Relaxed structures: Ti2Pd3

In Ti2Pd3, every Pd atom was replaced by Ni, Cu or Pt. Each began in the structure of Ti2Pd3, and the atoms and the lattice relaxed within its symmetry.

Ti2Pd3 (C2/m), relaxed in r2SCAN:
{"group": "C2/m", "cell": {"a": 8.767, "b": 3.77, "c": 6.232, "beta": 132.29}, "sites": [["Pd", "2a", 0, 0, 0], ["Pd", "4i", 0.197, 0, 0.6091], ["Ti", "4i", 0.0779, 0.5, 0.7905]]}

Ti2Pd3 (C2/m), relaxed in HSEsol:
{"group": "C2/m", "cell": {"a": 8.721, "b": 3.598, "c": 6.352, "beta": 132.09}, "sites": [["Pd", "2a", 0, 0, 0], ["Pd", "4i", 0.1952, 0, 0.6057], ["Ti", "4i", 0.0783, 0.5, 0.7873]]}

Ti2Pd3 (C2/m), relaxed in HSE06 (doubtful: it relaxed to a cell whose proportions differ from the given one's by over 8%):
{"group": "C2/m", "cell": {"a": 8.805, "b": 3.594, "c": 6.466, "beta": 131.94}, "sites": [["Pd", "2a", 0, 0, 0], ["Pd", "4i", 0.1951, 0, 0.6062], ["Ti", "4i", 0.0781, 0.5, 0.786]]}

Ti2Ni3 (C2/m), relaxed in HSEsol (doubtful: it relaxed to a cell whose proportions differ from the given one's by over 8%):
{"group": "C2/m", "cell": {"a": 8.19, "b": 3.271, "c": 6.094, "beta": 131.63}, "sites": [["Ni", "2a", 0, 0, 0], ["Ni", "4i", 0.0925, 0.5, 0.3947], ["Ti", "4i", 0.2075, 0, 0.7811]]}

Ti2Cu3 (C2/m), relaxed in PBEsol:
{"group": "C2/m", "cell": {"a": 8.828, "b": 2.938, "c": 6.436, "beta": 126.65}, "sites": [["Cu", "2a", 0, 0, 0], ["Cu", "4i", 0.1003, 0.5, 0.3835], ["Ti", "4i", 0.1949, 0, 0.7873]]}

Ti2Cu3 (C2/m), relaxed in HSEsol:
{"group": "C2/m", "cell": {"a": 8.772, "b": 2.928, "c": 6.44, "beta": 125.68}, "sites": [["Cu", "2a", 0, 0, 0], ["Cu", "4i", 0.0998, 0.5, 0.3851], ["Ti", "4i", 0.1962, 0, 0.7895]]}

Ti2Cu3 (C2/m), relaxed in HSE06:
{"group": "C2/m", "cell": {"a": 8.875, "b": 2.954, "c": 6.514, "beta": 125.54}, "sites": [["Cu", "2a", 0, 0, 0], ["Cu", "4i", 0.0998, 0.5, 0.3858], ["Ti", "4i", 0.1962, 0, 0.7903]]}

Ti2Pt3 (C2/m), relaxed in PBEsol:
{"group": "C2/m", "cell": {"a": 8.709, "b": 3.88, "c": 6.095, "beta": 133.01}, "sites": [["Pt", "2a", 0, 0, 0], ["Pt", "4i", 0.2002, 0, 0.6176], ["Ti", "4i", 0.08, 0.5, 0.7903]]}

Ti2Pt3 (C2/m), relaxed in HSEsol:
{"group": "C2/m", "cell": {"a": 8.629, "b": 3.841, "c": 6.072, "beta": 132.28}, "sites": [["Pt", "2a", 0, 0, 0], ["Pt", "4i", 0.2009, 0, 0.621], ["Ti", "4i", 0.0792, 0.5, 0.7901]]}

Ti2Pt3 (C2/m), relaxed in HSE06:
{"group": "C2/m", "cell": {"a": 8.67, "b": 3.898, "c": 6.078, "beta": 132.05}, "sites": [["Pt", "2a", 0, 0, 0], ["Pt", "4i", 0.2024, 0, 0.6259], ["Ti", "4i", 0.0782, 0.5, 0.7904]]}

Ti2Cu3 (C2/m), held on the lattice of Ti2Pd3, relaxed in r2SCAN:
{"group": "C2/m", "cell": {"a": 8.768, "b": 3.766, "c": 6.237, "beta": 132.27}, "sites": [["Cu", "2a", 0, 0, 0], ["Cu", "4i", 0.2084, 0, 0.6046], ["Ti", "4i", 0.0966, 0.5, 0.7954]]}

Ti2Cu3 (C2/m), held on the lattice of Ti2Pd3, relaxed in PBEsol:
{"group": "C2/m", "cell": {"a": 8.697, "b": 3.82, "c": 6.116, "beta": 132.83}, "sites": [["Cu", "2a", 0, 0, 0], ["Cu", "4i", 0.2047, 0, 0.5984], ["Ti", "4i", 0.0961, 0.5, 0.7976]]}

Ti2Cu3 (C2/m), held on the lattice of Ti2Pd3, relaxed in HSEsol:
{"group": "C2/m", "cell": {"a": 8.722, "b": 3.596, "c": 6.356, "beta": 132.11}, "sites": [["Cu", "2a", 0, 0, 0], ["Cu", "4i", 0.2142, 0, 0.615], ["Ti", "4i", 0.0976, 0.5, 0.7911]]}

Ti2Cu3 (C2/m), held on the lattice of Ti2Pd3, relaxed in HSE06 (doubtful: it relaxed to a cell whose proportions differ from the given one's by over 8%):
{"group": "C2/m", "cell": {"a": 8.807, "b": 3.587, "c": 6.478, "beta": 131.95}, "sites": [["Cu", "2a", 0, 0, 0], ["Cu", "4i", 0.2144, 0, 0.6165], ["Ti", "4i", 0.0977, 0.5, 0.7911]]}
